Trigonal Hf4Zr3TiS16 from first principles

This crystal was modelled from HfZrSe4 (P-3m1; itself made from HfSe2 by substitution) by replacing Se by S, then replacing 25% of the Zr by Ti in an ordered pattern.

How was it computed?
We optimised the atoms and lattice with plane-wave PBE+D3(BJ) in our DFT code, keeping the symmetry. We then ran the hybrid B3LYP (VASP) on the result. For comparison we relaxed it with the machine-learned potential MACE-MPA-0+D3(BJ).

Computing times, on virtual CPUs of a shared Intel Xeon (Granite Rapids) server
Method | k-points | One run
PBE+D3(BJ) (our DFT code) | 3×3×2 | 1.7 min on 1 CPU
r2SCAN+D3(BJ) (our DFT code) | 3×3×2 | 42 s on 2 CPUs
B3LYP (VASP) | 2×2×1 | not given
MACE-MPA-0+D3(BJ) | n/a | under 1 s on 1 CPU
One run is the wall time to compute the 24-atom cell from scratch, at fixed geometry with those k-points, plus any analysis of its bands, orbitals and charges, which differs between methods.

The formation energy's elemental references include the S8 molecule.

Where are the atoms?
data_Hf4Zr3TiS16
_symmetry_space_group_name_H-M 'P-3m1'
_symmetry_Int_Tables_number 164
_cell_length_a 7.19
_cell_length_b 7.19
_cell_length_c 11.43
_cell_angle_alpha 90
_cell_angle_beta 90
_cell_angle_gamma 120
loop_
_atom_site_label
_atom_site_fract_x
_atom_site_fract_y
_atom_site_fract_z
S1 0.3333 0.1667 0.3723
S2 0.3333 0.6667 0.3719
S3 0.1601 0.3202 0.125
S4 0.6667 0.3333 0.1288
Ti1 0 0 0
Zr1 0 0.5 0
Hf1 0 0 0.5
Hf2 0 0.5 0.5

What is known of its stability?
At 0 K, PBE+D3(BJ) finds no imaginary vibration at the zone centre.

What does the calculation predict?
Band gap (eV): PBE+D3(BJ) gives 0.41, B3LYP gives 1.62
Formation energy (eV/atom): PBE+D3(BJ) gives −1.642, MACE-MPA-0+D3(BJ) gives −1.630
Volume per atom (Å³): PBE+D3(BJ) gives 21.32, MACE-MPA-0+D3(BJ) gives 21.52
Bulk modulus (GPa): PBE+D3(BJ) gives 40, MACE-MPA-0+D3(BJ) gives 44

In PBE+D3(BJ) the gap is direct in this ordered cell; the valence edge is mainly S p; the conduction edge is mainly Ti d and Zr d.